Relaxed structures: PbRu2O6

One point defect at a time was put into PbRu2O6: O vacancy; Pb-on-Ru antisite; Kr interstitial. The perfect cell has 27 atoms. Its lattice was held, and the atoms relaxed.

PbRu2O6 (P-31m), relaxed in PBEsol (our DFT code):
{"group": "P-31m", "cell": {"a": 5.252, "c": 4.97}, "sites": [["O", "6k", 0, 0.3836, 0.7054], ["Pb", "1a", 0, 0, 0], ["Ru", "2d", "1/3", "2/3", 0.5]]}

PbRu2O6 (P-31m), relaxed in r2SCAN+rVV10 (our DFT code):
{"group": "P-31m", "cell": {"a": 5.26, "c": 4.898}, "sites": [["O", "6k", 0, 0.384, 0.2911], ["Pb", "1a", 0, 0, 0], ["Ru", "2d", "1/3", "2/3", 0.5]]}

PbRu2O6 (P-31m), relaxed in WC (SIESTA):
{"group": "P-31m", "cell": {"a": 5.273, "c": 4.958}, "sites": [["O", "6k", 0, 0.3848, 0.7077], ["Pb", "1a", 0, 0, 0], ["Ru", "2d", "1/3", "2/3", 0.5]]}

A neutral O vacancy in PbRu2O6 (P-31m), 27-atom cell, relaxed in r2SCAN (our DFT code):
26
Lattice="2.6329 4.5603 -4.9909 2.6329 -4.5603 -4.9909 -5.2658 0 -4.9909" pbc="T T T"
O -1.617 -2.831 -11.48
O -1.617 2.831 -11.48
O 3.284 0 -11.255
Pb -0.065 0 -9.998
O 1.619 -2.919 -8.519
O -0.977 -1.909 -8.48
O -3.118 0 -8.525
O 1.936 0 -8.494
O -0.977 1.909 -8.48
O 1.619 2.919 -8.519
Ru -2.616 -1.548 -7.501
Ru 2.606 -1.544 -7.523
Ru -2.616 1.548 -7.501
Ru 2.606 1.544 -7.523
Ru 0.018 -3.146 -7.445
Ru 0.018 3.146 -7.445
O -1.689 -2.938 -6.501
O -1.963 0 -6.455
O 3.177 0 -6.509
O -1.689 2.938 -6.501
O 1.055 -1.91 -6.409
O 1.055 1.91 -6.409
Pb 0.036 0 -5.028
O 1.595 -2.793 -3.548
O 1.595 2.793 -3.548
Pb -0.029 0 -0.048

A neutral O vacancy in PbRu2O6 (P-31m), 27-atom cell, relaxed in PBEsol (our DFT code):
26
Lattice="2.6261 4.5486 -4.97 2.6261 -4.5486 -4.97 -5.2523 0 -4.97" pbc="T T T"
O -1.608 -2.822 -11.431
O -1.608 2.822 -11.431
O 3.271 0 -11.2
Pb -0.08 0 -9.938
O 1.611 -2.918 -8.463
O -0.984 -1.906 -8.45
O -3.109 0 -8.502
O -0.984 1.906 -8.45
O 1.611 2.918 -8.463
O 1.936 0 -8.449
Ru -2.607 -1.543 -7.476
Ru 2.602 -1.541 -7.486
Ru -2.607 1.543 -7.476
Ru 2.602 1.541 -7.486
Ru 0.011 -3.151 -7.405
Ru 0.011 3.151 -7.405
O -1.685 -2.942 -6.488
O 3.189 0 -6.48
O -1.685 2.942 -6.488
O 1.041 -1.87 -6.395
O -1.951 0 -6.442
O 1.041 1.87 -6.395
Pb 0.047 0 -5.011
O 1.591 -2.788 -3.548
O 1.591 2.788 -3.548
Pb -0.004 0 -0.018

A neutral O vacancy in PbRu2O6 (P-31m), 27-atom cell, relaxed in r2SCAN+rVV10 (our DFT code):
26
Lattice="2.6302 4.5556 -4.8977 2.6302 -4.5556 -4.8977 -5.2604 0 -4.8977" pbc="T T T"
O -1.621 -2.828 -11.252
O -1.621 2.828 -11.252
O 3.303 0 -11.026
Pb -0.09 0 -9.79
O 1.613 -2.915 -8.386
O -3.105 0 -8.389
O 1.928 0 -8.355
O 1.613 2.915 -8.386
O -0.978 -1.908 -8.34
O -0.978 1.908 -8.34
Ru -2.612 -1.548 -7.358
Ru 2.598 -1.545 -7.388
Ru -2.612 1.548 -7.358
Ru 2.598 1.545 -7.388
Ru 0.017 -3.155 -7.307
Ru 0.017 3.155 -7.307
O -1.687 -2.941 -6.367
O 3.174 0 -6.379
O -1.687 2.941 -6.367
O 1.046 -1.902 -6.278
O -1.97 0 -6.308
O 1.046 1.902 -6.278
Pb -5.249 0 -4.907
Pb 0.052 0 -4.944
O 1.595 -2.79 -3.503
O 1.595 2.79 -3.503

A neutral Pb-on-Ru antisite in PbRu2O6 (P-31m), 27-atom cell, spin-polarized, relaxed in r2SCAN (our DFT code):
{"group": "R32", "cell": {"a": 9.121, "c": 14.973}, "sites": [["O", "18f", 0.0733, 0.2022, 0.7362], ["O", "18f", 0.0796, 0.2286, 0.0772], ["O", "18f", 0.0901, 0.2075, 0.4029], ["Pb", "3a", 0, 0, 0], ["Pb", "9e", 0, 0.6656, 0.5], ["Ru", "6c", 0, 0, 0.3343], ["Ru", "9d", 0, 0.3413, 0]]}

A neutral Pb-on-Ru antisite in PbRu2O6 (P-31m), 27-atom cell, spin-polarized, relaxed in PBEsol (our DFT code) (doubtful):
{"group": "R32", "cell": {"a": 9.097, "c": 14.91}, "sites": [["O", "18f", 0.0709, 0.2026, 0.7349], ["O", "18f", 0.0709, 0.2286, 0.0806], ["O", "18f", 0.0893, 0.2061, 0.4008], ["Pb", "3a", 0, 0, 0], ["Pb", "9e", 0, 0.6718, 0.5], ["Ru", "6c", 0, 0, 0.3318], ["Ru", "9d", 0, 0.3394, 0]]}

A neutral Pb-on-Ru antisite in PbRu2O6 (P-31m), 27-atom cell, spin-polarized, relaxed in r2SCAN+rVV10 (our DFT code):
{"group": "R32", "cell": {"a": 9.111, "c": 14.693}, "sites": [["O", "18f", 0.0738, 0.2024, 0.7375], ["O", "18f", 0.0801, 0.2286, 0.0784], ["O", "18f", 0.0903, 0.2076, 0.4043], ["Pb", "3a", 0, 0, 0], ["Pb", "9e", 0, 0.6649, 0.5], ["Ru", "6c", 0, 0, 0.3345], ["Ru", "9d", 0, 0.3414, 0]]}

A neutral Pb-on-Ru antisite in PbRu2O6 (P-31m), 27-atom cell, spin-polarized, relaxed in WC (SIESTA) (doubtful):
{"group": "R32", "cell": {"a": 9.133, "c": 14.873}, "sites": [["O", "18f", 0.0663, 0.2284, 0.0833], ["O", "18f", 0.0713, 0.2018, 0.7347], ["O", "18f", 0.0883, 0.2062, 0.4014], ["Pb", "3a", 0, 0, 0], ["Pb", "9e", 0, 0.6659, 0.5], ["Ru", "6c", 0, 0, 0.3332], ["Ru", "9d", 0, 0.3401, 0]]}

A neutral Kr interstitial in PbRu2O6 (P-31m), 27-atom cell, relaxed in r2SCAN (our DFT code):
28
Lattice="2.6329 4.5603 -4.9909 2.6329 -4.5603 -4.9909 -5.2658 0 -4.9909" pbc="T T T"
O -0.591 -1.019 -12.788
O -1.572 -2.724 -11.557
O 3.247 0.082 -11.499
O -1.55 2.847 -11.5
Pb 0.044 0.079 -9.981
Pb -2.416 -4.185 -9.922
O 2.269 -0.038 -8.871
O -1.168 1.945 -8.87
O 1.645 -2.681 -8.462
O -0.997 -1.726 -8.539
O -3.152 0.08 -8.466
O 1.667 2.887 -8.406
Ru 2.593 1.351 -7.614
Ru -0.127 2.923 -7.613
Ru 0.135 -3.009 -7.484
Ru -2.675 -1.388 -7.488
Ru 2.766 -1.19 -7.36
Ru -2.412 1.801 -7.36
O 0.683 1.183 -7.176
O 1.092 -1.643 -6.454
O -1.967 0.126 -6.462
O -1.539 -2.669 -6.433
O 3.088 0.2 -6.102
O -1.372 2.779 -6.103
Pb -0.122 -0.213 -5.052
Kr 1.363 2.361 -4.991
O 1.637 -2.759 -3.522
O -3.205 0.039 -3.521

A neutral Kr interstitial in PbRu2O6 (P-31m), 27-atom cell, relaxed in PBEsol (our DFT code):
28
Lattice="2.6261 4.5486 -4.97 2.6261 -4.5486 -4.97 -5.2523 0 -4.97" pbc="T T T"
O -0.602 -1.039 -12.753
O -1.557 -2.7 -11.473
O 3.255 0.044 -11.477
O -1.588 2.836 -11.484
Pb -2.431 -4.214 -9.917
Pb 0.049 0.081 -9.937
O 2.259 -0.033 -8.84
O -1.16 1.944 -8.843
O -0.979 -1.693 -8.483
O 1.683 -2.671 -8.395
O -3.161 0.118 -8.404
O 1.652 2.863 -8.407
Ru 2.601 1.354 -7.578
Ru -0.125 2.922 -7.582
Ru 0.12 -2.996 -7.451
Ru -2.653 -1.389 -7.458
Ru 2.746 -1.193 -7.333
Ru -2.408 1.79 -7.329
O 0.695 1.202 -7.13
O -1.551 -2.691 -6.425
O 1.074 -1.632 -6.431
O -1.947 0.115 -6.443
O 3.086 0.195 -6.072
O -1.373 2.768 -6.068
Pb -0.102 -0.174 -4.995
Kr 1.359 2.355 -4.971
O 1.648 -2.758 -3.504
O -3.212 0.049 -3.497

A neutral Kr interstitial in PbRu2O6 (P-31m), 27-atom cell, relaxed in r2SCAN+rVV10 (our DFT code):
28
Lattice="2.6302 4.5556 -4.8977 2.6302 -4.5556 -4.8977 -5.2604 0 -4.8977" pbc="T T T"
O -0.569 -0.983 -12.523
O -1.566 -2.712 -11.32
O 3.257 0.081 -11.27
O -1.557 2.861 -11.271
Pb 0.045 0.08 -9.794
Pb -2.425 -4.204 -9.749
O 2.272 -0.045 -8.731
O -1.175 1.947 -8.731
O -0.989 -1.715 -8.392
O 1.651 -2.696 -8.319
O -3.162 0.08 -8.323
O 1.661 2.874 -8.272
Ru 2.59 1.345 -7.478
Ru -0.129 2.915 -7.478
Ru 0.134 -3.006 -7.345
Ru -2.67 -1.387 -7.347
Ru 2.764 -1.183 -7.216
Ru -2.408 1.804 -7.216
O 0.662 1.147 -7.068
O -1.545 -2.677 -6.302
O 1.092 -1.642 -6.319
O -1.97 0.125 -6.322
O 3.081 0.207 -5.962
O -1.362 2.772 -5.963
Pb -0.111 -0.189 -4.945
Kr 1.362 2.359 -4.897
O 1.633 -2.753 -3.474
O -3.197 0.039 -3.474
